Computed properties of Ni2AlSb (Pmm2)

The starting structure is that of NiSi (Pmmn), with Si replaced by equal parts of Al and Sb in one ordered arrangement.

The geometry is from PBE (VASP, 450 eV cutoff) under symmetry constraints. Values from the machine-learned potential PET-OMat-S follow a separate relaxation.

Computing times, on virtual CPUs of a shared server
Method | k-points | One run
PBE (VASP) | 11×10×7 | 3.2 min on 1 CPU
PET-OMat-S | n/a | under 1 s on 1 CPU
One run is the wall time to compute the 4-atom cell from scratch, at fixed geometry with those k-points, plus any analysis of its bands, orbitals and charges, which differs between methods.

The relaxed crystal lies within 0.1 Å of the higher symmetry P4mm. In a test of crystals so near a higher symmetry, about one in twenty had stopped over 1 meV per atom short of its minimum. The density of states is a broadened average over interpolated bands, and can be 20% or more from the value at the Fermi level itself. PBE: This metal's shear constants change too much with the k-mesh or smearing to give. The properties listed below are for a state with no moment on Ni. The Fermi velocity is from interpolated bands, which at times puts it 10 to 20% too low.

The crystal is orthorhombic (Pmm2). Its primitive cell in extended XYZ format, in Å:
4
Lattice="3.4593 0 0 0 3.3941 0 0 0 5.1148" pbc="T T T"
Al 0 0 0.913
Ni 0 0 3.311
Ni 1.73 1.697 1.735
Sb 1.73 1.697 4.27

Property | PBE | PET-OMat-S
Formation energy (eV/atom) | −0.210 | −0.199
Volume per atom (Å³) | 15.01 | 14.87
Bulk modulus (GPa) | 118 | 118
Density of states at E_F (states/eV per atom) | 0.41 | n/a
Highest phonon at Γ (cm⁻¹) | 312 | 312
Mean Fermi velocity (10⁵ m/s) | 4.9 | n/a

It has no band gap in PBE, and the states at the Fermi level are mainly Ni d.

At 0 K, PET-OMat-S finds a vibration that is very soft or unstable.